HfTi5C2N2 (C2)

The starting structure is that of Ti3N2 (R-3c), with 1/2 of the N replaced by C and 1/6 of the Ti replaced by Hf in one ordered arrangement.

How was it computed?
r2SCAN: meta-GGA DFT (VASP), gave the structure
PBEsol: plane-wave DFT (Quantum ESPRESSO), relaxed for itself
MACE-MPA-0: machine-learned potential, relaxed for itself

Computing times, on virtual CPUs of a shared AMD EPYC server
Method | k-points | One run
r2SCAN (VASP) | 7×7×6 | not given
PBEsol (Quantum ESPRESSO) | 7×7×6 | 3.3 min on 8 CPUs
revTPSS (VASP) | 7×7×6 | not given
MACE-MPA-0 | n/a | under 1 s on 1 CPU
One run is the wall time to compute the 10-atom cell from scratch, at fixed geometry with those k-points, plus any analysis of its bands, orbitals and charges, which differs between methods.

The formation energy's elemental references include diamond-cubic C. The density of states is a broadened average over interpolated bands, and can be 20% or more from the value at the Fermi level itself.

What does the calculation predict?
Property | Method and value
Formation energy (eV/atom) | r2SCAN gives −1.215, PBEsol gives −1.184, MACE-MPA-0 gives −1.125
Volume per atom (Å³) | r2SCAN gives 12.04, PBEsol gives 11.76, MACE-MPA-0 gives 12.08
Bulk modulus (GPa) | MACE-MPA-0 gives 204
Density of states at E_F (states/eV per atom) | r2SCAN gives 0.73, PBEsol gives 0.75

It has no band gap in r2SCAN, and the states at the Fermi level are mainly Ti d.

What is known of its stability?
At 0 K, MACE-MPA-0 finds no imaginary vibration in a supercell of 80 atoms.

Where are the atoms?
The crystal is monoclinic, C2 (No. 5), with a = 9.167 Å, b = 5.321 Å, c = 5.854 Å, β = 122.5°. Its sites are C 4c (0.091, 0.245, 0.777); N 4c (0.093, 0.753, 0.266); Ti 4c (0.159, 0.908, 0.004), 2a (0, 0.429, 0), 4c (0.161, 0.089, 0.501); Hf 2b (0, 0.582, 1/2).